Relaxed structures: HfZr3Ti3Ga

In HfZr3Ti3Ga, every Ga atom was replaced by Al or Tl. Each began in the structure of HfZr3Ti3Ga, and the atoms and the lattice relaxed within its symmetry.

HfZr3Ti3Al (P3m1), relaxed in PBEsol (VASP):
{"group": "P3m1", "cell": {"a": 6.061, "c": 9.708}, "sites": [["Al", "1b", "1/3", "2/3", 0.2394], ["Al", "1b", "1/3", "2/3", 0.7616], ["Hf", "1a", 0, 0, 0.0105], ["Hf", "1a", 0, 0, 0.4855], ["Ti", "3d", 0.0078, 0.5039, 0.0091], ["Ti", "3d", 0.3352, 0.1676, 0.2411], ["Zr", "3d", 0.0054, 0.5027, 0.4923], ["Zr", "3d", 0.3321, 0.1661, 0.7586]]}

HfZr3Ti3Tl (P3m1), relaxed in PBEsol (VASP):
{"group": "P3m1", "cell": {"a": 6.118, "c": 9.882}, "sites": [["Hf", "1a", 0, 0, 0.0097], ["Hf", "1a", 0, 0, 0.4861], ["Ti", "3d", 0.333, 0.1665, 0.2411], ["Ti", "3d", 0.5055, 0.0109, 0.0084], ["Tl", "1b", "1/3", "2/3", 0.2388], ["Tl", "1b", "1/3", "2/3", 0.7615], ["Zr", "3d", 0.3323, 0.1661, 0.7589], ["Zr", "3d", 0.5009, 0.0019, 0.4929]]}
